Crystal record: LiTa2NbO8 (Cm)

This crystal was derived from LiNb3O8 (Cm) by replacing 66.7% of the Nb by Ta in an ordered pattern.

Structure relaxed by r2SCAN in our DFT code. Also run on that structure: the hybrid HSE06 (VASP). Relaxed separately: PBEsol (our DFT code).

Computing times, on virtual CPUs of a shared AMD EPYC server
Method | k-points | One run
r2SCAN (our DFT code) | 7×7×4 | 89 s on 1 CPU
PBEsol (our DFT code) | 7×7×4 | 65 s on 1 CPU
r2SCAN+D3(BJ)-ATM (our DFT code) | 7×7×4 | 62 s on 1 CPU
SCAN+rVV10 (VASP) | 7×7×4 | not given
DD-r2SCANH (VASP) | 4×4×2 | not given
HSE06 (VASP) | 4×4×2 | not given
One run is the wall time to compute the 12-atom cell from scratch, at fixed geometry with those k-points, plus any analysis of its bands, orbitals and charges, which differs between methods. One run of DD-r2SCANH (VASP) leaves out the run for its permittivity.

data_LiTa2NbO8
_symmetry_space_group_name_H-M 'Cm'
_symmetry_Int_Tables_number 8
_cell_length_a 12.981
_cell_length_b 3.843
_cell_length_c 6.723
_cell_angle_alpha 90
_cell_angle_beta 107.72
_cell_angle_gamma 90
loop_
_atom_site_label
_atom_site_fract_x
_atom_site_fract_y
_atom_site_fract_z
Li1 0.0053 0 0.0063
O1 0.0486 0 0.2935
O2 0.1342 0 0.908
O3 0.2372 0 0.6354
O4 0.318 0 0.3041
O5 0.4227 0 0.9039
O6 0.5438 0 0.5944
O7 0.803 0 0.9897
O8 0.9211 0 0.6026
Ta1 0.0801 0 0.5666
Ta2 0.2842 0 0.0103
Nb1 0.3817 0 0.6079

At 0 K, r2SCAN finds no imaginary vibration at the zone centre. Its r2SCAN energy of mixing from LiNb3O8 and LiTa3O8 in the Cm structure is +9 meV/atom.

Band gap (eV): r2SCAN gives 2.83, HSE06 gives 3.88, PBEsol gives 2.46
Formation energy (eV/atom): r2SCAN gives −2.899, PBEsol gives −2.717
Volume per atom (Å³): r2SCAN gives 13.31, PBEsol gives 13.27
Mean static permittivity: r2SCAN gives 22.8, PBEsol gives 24.2
Bulk modulus (GPa): PBEsol gives 126
Long-wavelength refractive index: r2SCAN gives 2.07, PBEsol gives 2.16

In r2SCAN the gap is indirect; the valence edge is mainly O p; the conduction edge is mainly Nb d.